Relaxed structures: LaAl2Ge2

In LaAl2Ge2, one La atom in 6 was replaced by Ba, Gd or Lu. All runs used one cell of 30 atoms, in which the atoms and the lattice relaxed.

LaAl2Ge2 (P-3m1), relaxed in r2SCAN+rVV10 (VASP):
{"group": "P-3m1", "cell": {"a": 4.271, "c": 7.069}, "sites": [["Al", "2d", "1/3", "2/3", 0.6357], ["Ge", "2d", "1/3", "2/3", 0.2721], ["La", "1a", 0, 0, 0]]}

LaAl2Ge2 (P-3m1), relaxed in rev-vdW-DF2 (CP2K):
{"group": "P-3m1", "cell": {"a": 4.361, "c": 6.998}, "sites": [["Al", "2d", "1/3", "2/3", 0.6414], ["Ge", "2d", "1/3", "2/3", 0.2719], ["La", "1a", 0, 0, 0]]}

Ba substituting for La in LaAl2Ge2 (P-3m1), 1 in 6, relaxed in PBE (VASP):
{"group": "P-31m", "cell": {"a": 7.487, "c": 14.275}, "sites": [["Al", "6k", 0, 0.3311, 0.8146], ["Al", "6k", 0, 0.3358, 0.321], ["Ba", "1a", 0, 0, 0], ["Ge", "6k", 0, 0.3318, 0.6328], ["Ge", "6k", 0, 0.339, 0.1393], ["La", "1b", 0, 0, 0.5], ["La", "2c", "1/3", "2/3", 0], ["La", "2d", "1/3", "2/3", 0.5]]}

Ba substituting for La in LaAl2Ge2 (P-3m1), 1 in 6, relaxed in r2SCAN+rVV10 (VASP):
{"group": "P-31m", "cell": {"a": 7.4, "c": 14.337}, "sites": [["Al", "6k", 0, 0.331, 0.8134], ["Al", "6k", 0, 0.3358, 0.3196], ["Ba", "1a", 0, 0, 0], ["Ge", "6k", 0, 0.3319, 0.6337], ["Ge", "6k", 0, 0.3388, 0.1398], ["La", "1b", 0, 0, 0.5], ["La", "2c", "1/3", "2/3", 0], ["La", "2d", "1/3", "2/3", 0.5]]}

Lu substituting for La in LaAl2Ge2 (P-3m1), 1 in 6, relaxed in PBE (VASP):
{"group": "P-31m", "cell": {"a": 7.486, "c": 13.856}, "sites": [["Al", "6k", 0, 0.3293, 0.3171], ["Al", "6k", 0, 0.3375, 0.823], ["Ge", "6k", 0, 0.3246, 0.1303], ["Ge", "6k", 0, 0.3364, 0.6372], ["La", "1b", 0, 0, 0.5], ["La", "2c", "1/3", "2/3", 0], ["La", "2d", "1/3", "2/3", 0.5], ["Lu", "1a", 0, 0, 0]]}

Lu substituting for La in LaAl2Ge2 (P-3m1), 1 in 6, relaxed in r2SCAN+rVV10 (VASP):
{"group": "P-31m", "cell": {"a": 7.379, "c": 13.965}, "sites": [["Al", "6k", 0, 0.3294, 0.3152], ["Al", "6k", 0, 0.3376, 0.8214], ["Ge", "6k", 0, 0.3244, 0.1307], ["Ge", "6k", 0, 0.3363, 0.6381], ["La", "1b", 0, 0, 0.5], ["La", "2c", "1/3", "2/3", 0], ["La", "2d", "1/3", "2/3", 0.5], ["Lu", "1a", 0, 0, 0]]}

Lu substituting for La in LaAl2Ge2 (P-3m1), 1 in 6, relaxed in rev-vdW-DF2 (CP2K):
{"group": "P-31m", "cell": {"a": 7.528, "c": 13.834}, "sites": [["Al", "6k", 0, 0.3292, 0.3177], ["Al", "6k", 0, 0.3387, 0.8243], ["Ge", "6k", 0, 0.3225, 0.1302], ["Ge", "6k", 0, 0.3365, 0.6379], ["La", "1b", 0, 0, 0.5], ["La", "2c", "1/3", "2/3", 0], ["La", "2d", "1/3", "2/3", 0.5], ["Lu", "1a", 0, 0, 0]]}
